Hf3AlC (Pm-3m)

Hf3AlC was built from Ti3AlC (Pm-3m) by replacing Ti by Hf.

The geometry is from PBEsol (GPAW, 550 eV cutoff) under symmetry constraints. Values from the machine-learned potential SevenNet-0 and rSCAN (VASP) follow a separate relaxation.

Computing times, on virtual CPUs of a shared Intel Xeon server
Method | k-points | One run
PBEsol (GPAW) | 10×10×10 | 64 s on 2 CPUs
rSCAN (VASP) | 10×10×10 | not given
SevenNet-0 | n/a | under 1 s on 1 CPU
One run is the wall time to compute the 5-atom cell from scratch, at fixed geometry with those k-points, plus any analysis of its bands, orbitals and charges, which differs between methods.

A machine-learned potential finds that this structure, once disturbed, distorts and gains at least 11 meV per atom. The formation energy's elemental references include diamond-cubic C. The density of states is a broadened average over interpolated bands, and can be 20% or more from the value at the Fermi level itself.

The crystal is cubic (Pm-3m). Its primitive cell in POSCAR format:
Hf3AlC
1.0
4.4308 0 0
0 4.4308 0
0 0 4.4308
C Al Hf
1 1 3
Direct
0.5 0.5 0.5
0 0 0
0.5 0.5 0
0.5 0 0.5
0 0.5 0.5

Property | PBEsol | SevenNet-0 | rSCAN
Formation energy (eV/atom) | −0.511 | −0.653 | −0.592
Volume per atom (Å³) | 17.40 | 18.07 | 17.46
Bulk modulus (GPa) | 159 | 130 | n/a
Density of states at E_F (states/eV per atom) | 0.48 | n/a | 0.47
Shear modulus (GPa) | 82 | 45 | n/a
Debye temperature from elasticity (K) | 350 | 264 | n/a
Highest phonon at Γ (cm⁻¹) | 635 | 391 | n/a

It has no band gap in PBEsol, and the states at the Fermi level are mainly Hf d.

At 0 K, PBEsol finds no imaginary vibration at the zone centre, though SevenNet-0 finds a vibration that is very soft or unstable.